Relaxed structures: CsPS3

One point defect at a time was put into CsPS3: S vacancy (4-fold site); S vacancy (5-fold site); Cs vacancy. The perfect cell has 40 atoms. Its lattice was held, and the atoms relaxed.

CsPS3 (Immm), relaxed in r2SCAN:
{"group": "Immm", "cell": {"a": 7.252, "b": 9.066, "c": 9.594}, "sites": [["Cs", "4g", 0, 0.262, 0], ["P", "4i", 0, 0, 0.3449], ["S", "4h", 0, 0.1718, 0.5], ["S", "8m", 0.2337, 0, 0.2396]]}

A neutral S vacancy (4-fold site) in CsPS3 (Immm), 40-atom cell, relaxed in r2SCAN:
{"group": "Fmm2", "cell": {"a": 14.503, "b": 19.189, "c": 18.133}, "sites": [["Cs", "8c", 0, 0.2394, 0.1232], ["Cs", "8c", 0, 0.2441, 0.3764], ["Cs", "8d", 0.2466, 0, 0.8701], ["Cs", "8d", 0.2473, 0, 0.6261], ["P", "8c", 0, 0.0576, 0.2667], ["P", "8c", 0, 0.078, 0.7468], ["P", "16e", 0.2498, 0.1726, 0.4986], ["S", "4a", 0, 0, 0.3691], ["S", "4a", 0, 0, 0.6612], ["S", "4a", 0, 0, 0.8324], ["S", "8b", 0.25, 0.25, 0.0847], ["S", "8b", 0.25, 0.25, 0.4126], ["S", "16e", 0.1166, 0.1081, 0.2478], ["S", "16e", 0.1166, 0.1309, 0.7471], ["S", "16e", 0.1328, 0.1205, 0.4987], ["S", "16e", 0.1329, 0.1206, 0.9983]]}

A neutral S vacancy (4-fold site) in CsPS3 (Immm), 40-atom cell, relaxed in PBEsol:
{"group": "Fmm2", "cell": {"a": 14.215, "b": 18.921, "c": 17.771}, "sites": [["Cs", "8c", 0, 0.2389, 0.1232], ["Cs", "8c", 0, 0.2445, 0.3768], ["Cs", "8d", 0.247, 0, 0.87], ["Cs", "8d", 0.2476, 0, 0.626], ["P", "8c", 0, 0.0586, 0.2672], ["P", "8c", 0, 0.0787, 0.7468], ["P", "16e", 0.2497, 0.1719, 0.4983], ["S", "4a", 0, 0, 0.3719], ["S", "4a", 0, 0, 0.6591], ["S", "4a", 0, 0, 0.8344], ["S", "8b", 0.25, 0.25, 0.0865], ["S", "8b", 0.25, 0.25, 0.4103], ["S", "16e", 0.1193, 0.1099, 0.2479], ["S", "16e", 0.1193, 0.1326, 0.7471], ["S", "16e", 0.1299, 0.1189, 0.4983], ["S", "16e", 0.1302, 0.119, 0.9981]]}

A neutral S vacancy (5-fold site) in CsPS3 (Immm), 40-atom cell, relaxed in r2SCAN:
39
Lattice="-7.2515 -9.0664 0 -7.2515 9.0664 0 -7.2515 0 -9.5943" pbc="T T T"
Cs -14.593 -6.654 -9.593
S -10.947 -3.051 -9.561
S -18.175 -2.899 -9.578
S -18.175 2.899 -9.578
S -10.947 3.051 -9.561
Cs -14.593 6.654 -9.593
P -10.904 -4.618 -8.081
P -10.904 4.618 -8.081
S -12.853 0 -7.308
S -9.006 0 -7.314
S -16.24 0 -7.218
S -9.189 -4.604 -7.107
S -9.189 4.604 -7.107
S -12.582 -4.641 -7.045
S -12.582 4.641 -7.045
P -7.179 0 -6.494
P -14.516 0 -6.251
S -7.13 -1.554 -4.886
S -7.13 1.554 -4.886
Cs -10.799 -2.143 -4.838
S -14.458 -1.556 -4.762
S -14.458 1.556 -4.762
Cs -10.799 2.143 -4.838
Cs -10.823 -6.87 -4.663
Cs -10.823 6.87 -4.663
P -7.187 0 -3.441
P -14.472 0 -3.273
S -12.594 -4.465 -2.5
S -12.594 4.465 -2.5
S -9.206 -4.491 -2.444
S -8.904 0 -2.444
S -9.206 4.491 -2.444
S -16.18 0 -2.281
S -5.535 0 -2.337
S -12.794 0 -2.239
P -10.919 -4.468 -1.462
P -10.919 4.468 -1.462
Cs -7.286 -2.315 -0.055
Cs -7.286 2.315 -0.055

A neutral S vacancy (5-fold site) in CsPS3 (Immm), 40-atom cell, relaxed in PBEsol:
39
Lattice="-7.1077 -8.8854 0 -7.1077 8.8854 0 -7.1077 0 -9.4606" pbc="T T T"
S -10.747 -2.962 -9.419
S -17.831 -2.796 -9.444
S -17.831 2.796 -9.444
S -10.747 2.962 -9.419
P -10.693 -4.54 -7.95
P -10.693 4.54 -7.95
S -12.555 0 -7.24
S -8.899 0 -7.228
S -15.953 0 -7.133
S -8.964 -4.523 -6.988
S -8.964 4.523 -6.988
S -12.368 -4.569 -6.9
S -12.368 4.569 -6.9
P -7.049 0 -6.445
P -14.219 0 -6.173
Cs -10.57 -2.107 -4.774
S -6.966 -1.556 -4.846
S -6.966 1.556 -4.846
Cs -10.57 2.107 -4.774
S -14.15 -1.562 -4.691
S -14.15 1.562 -4.691
Cs -10.586 -6.73 -4.585
Cs -10.586 6.73 -4.585
P -7.034 0 -3.406
P -14.17 0 -3.21
S -12.386 -4.374 -2.499
S -12.386 4.374 -2.499
S -8.987 -4.401 -2.422
S -8.759 0 -2.414
S -8.987 4.401 -2.422
S -5.384 0 -2.289
S -12.493 0 -2.162
S -1.674 0 -2.224
P -10.712 -4.375 -1.449
P -10.712 4.375 -1.449
Cs -7.155 -2.258 -0.064
Cs -7.155 2.258 -0.064
Cs -7.21 -6.515 0
Cs -7.21 6.515 0

A neutral Cs vacancy in CsPS3 (Immm), 40-atom cell, relaxed in r2SCAN:
{"group": "Fmm2", "cell": {"a": 14.503, "b": 19.189, "c": 18.133}, "sites": [["Cs", "4a", 0, 0, 0.1229], ["Cs", "4a", 0, 0, 0.369], ["Cs", "4a", 0, 0, 0.6467], ["Cs", "8b", 0.25, 0.25, 0.1172], ["Cs", "8b", 0.25, 0.25, 0.3807], ["P", "8c", 0, 0.1697, 0.5018], ["P", "8c", 0, 0.1749, 0.0002], ["P", "16e", 0.2498, 0.0774, 0.2487], ["S", "8c", 0, 0.2464, 0.4152], ["S", "8c", 0, 0.2474, 0.5868], ["S", "8d", 0.243, 0, 0.8338], ["S", "8d", 0.2496, 0, 0.6627], ["S", "16e", 0.1164, 0.1165, 0.5023], ["S", "16e", 0.1168, 0.123, 0.0005], ["S", "16e", 0.131, 0.1281, 0.2507], ["S", "16e", 0.1373, 0.1343, 0.7466]]}

A neutral Cs vacancy in CsPS3 (Immm), 40-atom cell, relaxed in PBEsol:
{"group": "Fmm2", "cell": {"a": 14.215, "b": 18.921, "c": 17.771}, "sites": [["Cs", "4a", 0, 0, 0.123], ["Cs", "4a", 0, 0, 0.3687], ["Cs", "4a", 0, 0, 0.6472], ["Cs", "8b", 0.25, 0.25, 0.1168], ["Cs", "8b", 0.25, 0.25, 0.3807], ["P", "8c", 0, 0.1687, 0.5021], ["P", "8c", 0, 0.1745, 0.0008], ["P", "16e", 0.2497, 0.0782, 0.2483], ["S", "8c", 0, 0.2462, 0.4136], ["S", "8c", 0, 0.2469, 0.5893], ["S", "8d", 0.2423, 0, 0.8353], ["S", "8d", 0.2496, 0, 0.6602], ["S", "16e", 0.1191, 0.1145, 0.5024], ["S", "16e", 0.1197, 0.1218, 0.0012], ["S", "16e", 0.1282, 0.1297, 0.2507], ["S", "16e", 0.1349, 0.1363, 0.7459]]}
